Relaxed structures: SrCu2As2

In SrCu2As2, one Cu atom in 10 was replaced by Li, Zn or Au. All runs used one cell of 25 atoms, in which the atoms and the lattice relaxed.

Li substituting for Cu in SrCu2As2 (I4/mmm), 1 in 10, relaxed in r2SCAN (VASP):
{"group": "I-4", "cell": {"a": 9.416, "c": 10.757}, "sites": [["As", "4e", 0, 0, 0.3691], ["As", "8g", 0.1021, 0.2957, 0.1257], ["As", "8g", 0.103, 0.3021, 0.8692], ["Cu", "2d", 0, 0.5, 0.75], ["Cu", "8g", 0.0968, 0.8016, 0.7523], ["Cu", "8g", 0.0993, 0.7983, 0.2492], ["Li", "2c", 0, 0.5, 0.25], ["Sr", "2a", 0, 0, 0], ["Sr", "8g", 0.1001, 0.2991, 0.501]]}

Li substituting for Cu in SrCu2As2 (I4/mmm), 1 in 10, relaxed in PBEsol (Quantum ESPRESSO):
{"group": "I-4", "cell": {"a": 9.32, "c": 10.668}, "sites": [["As", "4e", 0, 0, 0.3712], ["As", "8g", 0.1025, 0.2959, 0.1251], ["As", "8g", 0.1033, 0.3018, 0.8699], ["Cu", "2d", 0, 0.5, 0.75], ["Cu", "8g", 0.0965, 0.802, 0.7521], ["Cu", "8g", 0.0986, 0.7987, 0.2494], ["Li", "2c", 0, 0.5, 0.25], ["Sr", "2a", 0, 0, 0], ["Sr", "8g", 0.1002, 0.2996, 0.5012]]}

Zn substituting for Cu in SrCu2As2 (I4/mmm), 1 in 10, relaxed in r2SCAN (VASP):
{"group": "I-4", "cell": {"a": 9.282, "c": 11.224}, "sites": [["As", "4e", 0, 0, 0.3749], ["As", "8g", 0.0989, 0.2986, 0.8643], ["As", "8g", 0.1019, 0.296, 0.1293], ["Cu", "2d", 0, 0.5, 0.75], ["Cu", "8g", 0.098, 0.8022, 0.2512], ["Cu", "8g", 0.0999, 0.8026, 0.7457], ["Sr", "2a", 0, 0, 0], ["Sr", "8g", 0.1004, 0.3017, 0.5027], ["Zn", "2c", 0, 0.5, 0.25]]}

Zn substituting for Cu in SrCu2As2 (I4/mmm), 1 in 10, relaxed in PBEsol (Quantum ESPRESSO):
{"group": "I-4", "cell": {"a": 9.191, "c": 11.068}, "sites": [["As", "4e", 0, 0, 0.3746], ["As", "8g", 0.0991, 0.2984, 0.8672], ["As", "8g", 0.1021, 0.2963, 0.1257], ["Cu", "2d", 0, 0.5, 0.75], ["Cu", "8g", 0.0978, 0.8009, 0.2511], ["Cu", "8g", 0.1007, 0.8021, 0.7468], ["Sr", "2a", 0, 0, 0], ["Sr", "8g", 0.0999, 0.3009, 0.5025], ["Zn", "2c", 0, 0.5, 0.25]]}

Au substituting for Cu in SrCu2As2 (I4/mmm), 1 in 10, relaxed in r2SCAN (VASP):
{"group": "I-4", "cell": {"a": 9.43, "c": 10.873}, "sites": [["As", "4e", 0, 0, 0.3708], ["As", "8g", 0.1041, 0.3037, 0.8707], ["As", "8g", 0.1051, 0.2847, 0.1265], ["Au", "2c", 0, 0.5, 0.25], ["Cu", "2d", 0, 0.5, 0.75], ["Cu", "8g", 0.0885, 0.7968, 0.748], ["Cu", "8g", 0.1043, 0.8024, 0.2517], ["Sr", "2a", 0, 0, 0], ["Sr", "8g", 0.0988, 0.3014, 0.4967]]}

Au substituting for Cu in SrCu2As2 (I4/mmm), 1 in 10, relaxed in PBEsol (Quantum ESPRESSO):
{"group": "I-4", "cell": {"a": 9.313, "c": 10.798}, "sites": [["As", "4e", 0, 0, 0.3728], ["As", "8g", 0.1041, 0.3032, 0.8718], ["As", "8g", 0.1051, 0.2842, 0.1254], ["Au", "2c", 0, 0.5, 0.25], ["Cu", "2d", 0, 0.5, 0.75], ["Cu", "8g", 0.0889, 0.7971, 0.7479], ["Cu", "8g", 0.1036, 0.8014, 0.2519], ["Sr", "2a", 0, 0, 0], ["Sr", "8g", 0.0987, 0.3017, 0.4973]]}
